Relaxed structures: Mg2PdZn

A uniaxial stress strained Mg2PdZn along [001]. Positive strain is tensile. The atoms and the rest of the lattice relaxed, so that the only stress is the imposed one.

Mg2PdZn (P4/mmm), relaxed in PBEsol (VASP):
{"group": "P4/mmm", "cell": {"a": 3.209, "c": 6.335}, "sites": [["Mg", "2h", 0.5, 0.5, 0.2634], ["Pd", "1b", 0, 0, 0.5], ["Zn", "1a", 0, 0, 0]]}

Mg2PdZn (P4/mmm), -0.5% uniaxial strain along [001], relaxed in PBEsol (VASP):
{"group": "P4/mmm", "cell": {"a": 3.214, "c": 6.302}, "sites": [["Mg", "2h", 0.5, 0.5, 0.2633], ["Pd", "1b", 0, 0, 0.5], ["Zn", "1a", 0, 0, 0]]}

Mg2PdZn (P4/mmm), +0.5% uniaxial strain along [001], relaxed in PBEsol (VASP):
{"group": "P4/mmm", "cell": {"a": 3.204, "c": 6.366}, "sites": [["Mg", "2h", 0.5, 0.5, 0.2636], ["Pd", "1b", 0, 0, 0.5], ["Zn", "1a", 0, 0, 0]]}

Mg2PdZn (P4/mmm), +1% uniaxial strain along [001], relaxed in PBEsol (VASP):
{"group": "P4/mmm", "cell": {"a": 3.198, "c": 6.397}, "sites": [["Mg", "2h", 0.5, 0.5, 0.2638], ["Pd", "1b", 0, 0, 0.5], ["Zn", "1a", 0, 0, 0]]}

Mg2PdZn (P4/mmm), +1% uniaxial strain along [001], other dimensions held, relaxed in PBEsol (VASP):
{"group": "P4/mmm", "cell": {"a": 3.209, "c": 6.397}, "sites": [["Mg", "2h", 0.5, 0.5, 0.264], ["Pd", "1b", 0, 0, 0.5], ["Zn", "1a", 0, 0, 0]]}
